Relaxed structures: Ti3NbAl2C2

One point defect at a time was put into Ti3NbAl2C2: Ti vacancy (site 2 of 3); Nb-on-Ti antisite (site 3 of 3). The perfect cell has 32 atoms. Its lattice was held, and the atoms relaxed.

A neutral Ti vacancy (site 2 of 3) in Ti3NbAl2C2 (P3m1), 32-atom cell, relaxed in r2SCAN (VASP):
{"group": "P3m1", "cell": {"a": 6.118, "c": 13.831}, "sites": [["Al", "1a", 0, 0, 0.7543], ["Al", "1c", "2/3", "1/3", 0.2479], ["Al", "3d", 0.0055, 0.5027, 0.753], ["Al", "3d", 0.1637, 0.3273, 0.2479], ["C", "1b", "1/3", "2/3", 0.0035], ["C", "1b", "1/3", "2/3", 0.4959], ["C", "3d", 0.3339, 0.167, 0.4959], ["C", "3d", 0.3468, 0.1734, 0.9967], ["Nb", "1c", "2/3", "1/3", 0.5897], ["Nb", "3d", 0.1668, 0.3336, 0.589], ["Ti", "1a", 0, 0, 0.4139], ["Ti", "1c", "2/3", "1/3", 0.9121], ["Ti", "3d", 0.1627, 0.3254, 0.9209], ["Ti", "3d", 0.5002, 0.0003, 0.4138], ["Ti", "3d", 0.503, 0.006, 0.0826]]}

A neutral Nb-on-Ti antisite (site 3 of 3) in Ti3NbAl2C2 (P3m1), 32-atom cell, relaxed in r2SCAN (VASP):
{"group": "P3m1", "cell": {"a": 6.118, "c": 13.831}, "sites": [["Al", "1a", 0, 0, 0.7527], ["Al", "1c", "2/3", "1/3", 0.2485], ["Al", "3d", 0.0051, 0.5026, 0.7527], ["Al", "3d", 0.1668, 0.3337, 0.2486], ["C", "1b", "1/3", "2/3", 0.0013], ["C", "1b", "1/3", "2/3", 0.4948], ["C", "3d", 0.3315, 0.1658, 0.0019], ["C", "3d", 0.3336, 0.1668, 0.495], ["Nb", "1c", "2/3", "1/3", 0.589], ["Nb", "1c", "2/3", "1/3", 0.9141], ["Nb", "3d", 0.1667, 0.3334, 0.5885], ["Ti", "1a", 0, 0, 0.0843], ["Ti", "1a", 0, 0, 0.413], ["Ti", "3d", 0.0005, 0.5003, 0.0846], ["Ti", "3d", 0.1668, 0.3335, 0.9165], ["Ti", "3d", 0.5001, 0.0002, 0.413]]}

A neutral Nb-on-Ti antisite (site 3 of 3) in Ti3NbAl2C2 (P3m1), 32-atom cell, relaxed in PBEsol (VASP):
{"group": "P3m1", "cell": {"a": 6.084, "c": 13.75}, "sites": [["Al", "1a", 0, 0, 0.7531], ["Al", "1c", "2/3", "1/3", 0.2484], ["Al", "3d", 0.0047, 0.5023, 0.7528], ["Al", "3d", 0.1668, 0.3336, 0.2486], ["C", "1b", "1/3", "2/3", 0.0011], ["C", "1b", "1/3", "2/3", 0.4951], ["C", "3d", 0.3313, 0.1656, 0.0018], ["C", "3d", 0.3336, 0.1668, 0.4952], ["Nb", "1c", "2/3", "1/3", 0.5884], ["Nb", "1c", "2/3", "1/3", 0.9146], ["Nb", "3d", 0.1667, 0.3333, 0.588], ["Ti", "1a", 0, 0, 0.084], ["Ti", "1a", 0, 0, 0.4132], ["Ti", "3d", 0.0007, 0.5003, 0.0842], ["Ti", "3d", 0.1667, 0.3335, 0.917], ["Ti", "3d", 0.5001, 0.0002, 0.4132]]}
